Relaxed structures: W4SSe7

One point defect at a time was put into W4SSe7: Se vacancy (site 2 of 7); Se vacancy (site 3 of 7). The perfect cell has 36 atoms. Its lattice was held, and the atoms relaxed.

A neutral Se vacancy (site 2 of 7) in W4SSe7 (P3m1), 36-atom cell, relaxed in PBE+D3(BJ) (GPAW):
{"group": "P31m", "cell": {"a": 5.648, "c": 25.386}, "sites": [["S", "3c", 0, 0.3335, 0.9391], ["Se", "1a", 0, 0, 0.0546], ["Se", "1a", 0, 0, 0.5595], ["Se", "1a", 0, 0, 0.6928], ["Se", "2b", "1/3", "2/3", 0.0582], ["Se", "2b", "1/3", "2/3", 0.1893], ["Se", "2b", "1/3", "2/3", 0.5595], ["Se", "2b", "1/3", "2/3", 0.6928], ["Se", "3c", 0, 0.3326, 0.3074], ["Se", "3c", 0, 0.3333, 0.8119], ["Se", "3c", 0, 0.3336, 0.4407], ["W", "1a", 0, 0, 0.3742], ["W", "1a", 0, 0, 0.879], ["W", "2b", "1/3", "2/3", 0.374], ["W", "2b", "1/3", "2/3", 0.879], ["W", "3c", 0, 0.3179, 0.1233], ["W", "3c", 0, 0.3333, 0.6262]]}

A neutral Se vacancy (site 3 of 7) in W4SSe7 (P3m1), 36-atom cell, relaxed in PBE+D3(BJ) (GPAW):
{"group": "P31m", "cell": {"a": 5.648, "c": 25.386}, "sites": [["S", "1a", 0, 0, 0.9395], ["S", "2b", "1/3", "2/3", 0.9395], ["Se", "1a", 0, 0, 0.4421], ["Se", "1a", 0, 0, 0.8124], ["Se", "2b", "1/3", "2/3", 0.3074], ["Se", "2b", "1/3", "2/3", 0.4386], ["Se", "2b", "1/3", "2/3", 0.8124], ["Se", "3c", 0, 0.6665, 0.0561], ["Se", "3c", 0, 0.6665, 0.5599], ["Se", "3c", 0, 0.6667, 0.6932], ["Se", "3c", 0, 0.6674, 0.1894], ["W", "1a", 0, 0, 0.1226], ["W", "1a", 0, 0, 0.6265], ["W", "2b", "1/3", "2/3", 0.1228], ["W", "2b", "1/3", "2/3", 0.6266], ["W", "3c", 0, 0.6667, 0.8794], ["W", "3c", 0, 0.6815, 0.3735]]}
